Relaxed structures: ZnP2O6

Biaxial strain was applied to ZnP2O6 in the (001) plane. Positive strain is tensile. The atoms and the rest of the lattice relaxed, so that the only stress is the imposed one.

ZnP2O6 (Cc), -1% biaxial strain in the (001) plane, relaxed in PBEsol (VASP):
{"group": "Cc", "cell": {"a": 7.603, "b": 7.588, "c": 16.535, "beta": 91.97}, "sites": [["O", "4a", 0.0076, 0.0348, 0.4986], ["O", "4a", 0.1024, 0.274, 0.8873], ["O", "4a", 0.1326, 0.0021, 0.1728], ["O", "4a", 0.2255, 0.2924, 0.4763], ["O", "4a", 0.232, 0.1456, 0.3084], ["O", "4a", 0.2384, 0.4613, 0.6409], ["O", "4a", 0.3044, 0.1732, 0.7748], ["O", "4a", 0.3444, 0.4686, 0.8302], ["O", "4a", 0.4186, 0.1961, 0.9163], ["O", "4a", 0.4544, 0.07, 0.2064], ["O", "4a", 0.4679, 0.1735, 0.0661], ["O", "4a", 0.4779, 0.1512, 0.5903], ["P", "4a", 0.0415, 0.2286, 0.4887], ["P", "4a", 0.046, 0.4811, 0.6238], ["P", "4a", 0.2651, 0.0209, 0.2408], ["P", "4a", 0.2811, 0.2901, 0.8533], ["Zn", "4a", 0.3647, 0.3055, 0.3804], ["Zn", "4a", 0.4591, 0.4012, 0.5961]]}

ZnP2O6 (Cc), +1% biaxial strain in the (001) plane, relaxed in PBEsol (VASP):
{"group": "Cc", "cell": {"a": 7.757, "b": 7.741, "c": 16.359, "beta": 92.11}, "sites": [["O", "4a", 0.1019, 0.2525, 0.8888], ["O", "4a", 0.1403, 0.007, 0.1716], ["O", "4a", 0.221, 0.2884, 0.475], ["O", "4a", 0.2387, 0.4662, 0.6395], ["O", "4a", 0.2448, 0.1395, 0.3092], ["O", "4a", 0.301, 0.1761, 0.773], ["O", "4a", 0.3252, 0.4648, 0.8335], ["O", "4a", 0.4183, 0.1958, 0.9148], ["O", "4a", 0.4597, 0.0581, 0.2062], ["O", "4a", 0.4704, 0.1609, 0.0648], ["O", "4a", 0.486, 0.1587, 0.5895], ["O", "4a", 0.499, 0.4549, 0.0017], ["P", "4a", 0.039, 0.2327, 0.4887], ["P", "4a", 0.0502, 0.4899, 0.6226], ["P", "4a", 0.2719, 0.0174, 0.2401], ["P", "4a", 0.2748, 0.2844, 0.8544], ["Zn", "4a", 0.3628, 0.3098, 0.3798], ["Zn", "4a", 0.4586, 0.4038, 0.5981]]}

ZnP2O6 (Cc), +2% biaxial strain in the (001) plane, relaxed in PBEsol (VASP):
{"group": "Cc", "cell": {"a": 7.834, "b": 7.817, "c": 16.275, "beta": 92.19}, "sites": [["O", "4a", 0.1008, 0.2433, 0.8891], ["O", "4a", 0.1447, 0.0106, 0.171], ["O", "4a", 0.218, 0.2883, 0.4739], ["O", "4a", 0.2391, 0.4697, 0.6385], ["O", "4a", 0.2519, 0.1382, 0.3095], ["O", "4a", 0.2989, 0.1761, 0.7724], ["O", "4a", 0.3167, 0.4617, 0.8354], ["O", "4a", 0.4163, 0.1949, 0.9146], ["O", "4a", 0.4627, 0.0521, 0.2062], ["O", "4a", 0.4719, 0.1545, 0.0643], ["O", "4a", 0.4892, 0.1627, 0.5892], ["O", "4a", 0.4962, 0.4491, 0.0033], ["P", "4a", 0.0375, 0.2357, 0.4888], ["P", "4a", 0.0522, 0.4947, 0.6221], ["P", "4a", 0.2713, 0.2811, 0.855], ["P", "4a", 0.2755, 0.0167, 0.2399], ["Zn", "4a", 0.3618, 0.3132, 0.3794], ["Zn", "4a", 0.4587, 0.4058, 0.5989]]}

ZnP2O6 (Cc), +2% biaxial strain in the (001) plane, other dimensions held, relaxed in PBEsol (VASP):
{"group": "Cc", "cell": {"a": 7.834, "b": 7.817, "c": 16.451, "beta": 92.08}, "sites": [["O", "4a", 0.0997, 0.2396, 0.8877], ["O", "4a", 0.1432, 0.0049, 0.1726], ["O", "4a", 0.2172, 0.2885, 0.4727], ["O", "4a", 0.2389, 0.4698, 0.6381], ["O", "4a", 0.2528, 0.1401, 0.3073], ["O", "4a", 0.3036, 0.1751, 0.774], ["O", "4a", 0.3162, 0.4604, 0.8367], ["O", "4a", 0.4144, 0.194, 0.9157], ["O", "4a", 0.4615, 0.0518, 0.2044], ["O", "4a", 0.4722, 0.1494, 0.063], ["O", "4a", 0.4914, 0.1665, 0.5902], ["O", "4a", 0.4953, 0.4463, 0.0048], ["P", "4a", 0.0367, 0.2379, 0.4888], ["P", "4a", 0.0525, 0.497, 0.6216], ["P", "4a", 0.2713, 0.2793, 0.8555], ["P", "4a", 0.2762, 0.0157, 0.2397], ["Zn", "4a", 0.3596, 0.3129, 0.3786], ["Zn", "4a", 0.4607, 0.4096, 0.6]]}
